Relaxed structures: Fe4Ni

Biaxial strain was applied to Fe4Ni in the (001) plane. Positive strain is tensile. Indices refer to the conventional cell of the ordered crystal (Fmmm). On the cubic axes of the simpler crystal in which Fe and Ni aren't told apart, (001) is of the type {110}. The atoms and the rest of the lattice relaxed, so that the only stress is the imposed one.

Fe4Ni (Fmmm), -2% biaxial strain in the (001) plane, spin-polarized, relaxed in PBEsol (VASP):
{"group": "Fmmm", "cell": {"a": 2.78, "b": 3.825, "c": 19.876}, "sites": [["Fe", "8i", 0, 0, 0.1997], ["Fe", "8i", 0, 0, 0.4007], ["Ni", "4a", 0, 0, 0]]}

Fe4Ni (Fmmm), -1% biaxial strain in the (001) plane, spin-polarized, relaxed in PBEsol (VASP):
{"group": "Fmmm", "cell": {"a": 2.808, "b": 3.865, "c": 19.72}, "sites": [["Fe", "8i", 0, 0, 0.1997], ["Fe", "8i", 0, 0, 0.4006], ["Ni", "4a", 0, 0, 0]]}

Fe4Ni (Fmmm), +1% biaxial strain in the (001) plane, spin-polarized, relaxed in PBEsol (VASP):
{"group": "Fmmm", "cell": {"a": 2.865, "b": 3.943, "c": 19.408}, "sites": [["Fe", "8i", 0, 0, 0.1997], ["Fe", "8i", 0, 0, 0.4006], ["Ni", "4a", 0, 0, 0]]}

Fe4Ni (Fmmm), +2% biaxial strain in the (001) plane, spin-polarized, relaxed in PBEsol (VASP):
{"group": "Fmmm", "cell": {"a": 2.894, "b": 3.982, "c": 19.249}, "sites": [["Fe", "8i", 0, 0, 0.1997], ["Fe", "8i", 0, 0, 0.4005], ["Ni", "4a", 0, 0, 0]]}

Fe4Ni (Fmmm), +2% biaxial strain in the (001) plane, other dimensions held, spin-polarized, relaxed in PBEsol (VASP):
{"group": "Fmmm", "cell": {"a": 2.894, "b": 3.982, "c": 19.565}, "sites": [["Fe", "8i", 0, 0, 0.1996], ["Fe", "8i", 0, 0, 0.4006], ["Ni", "4a", 0, 0, 0]]}
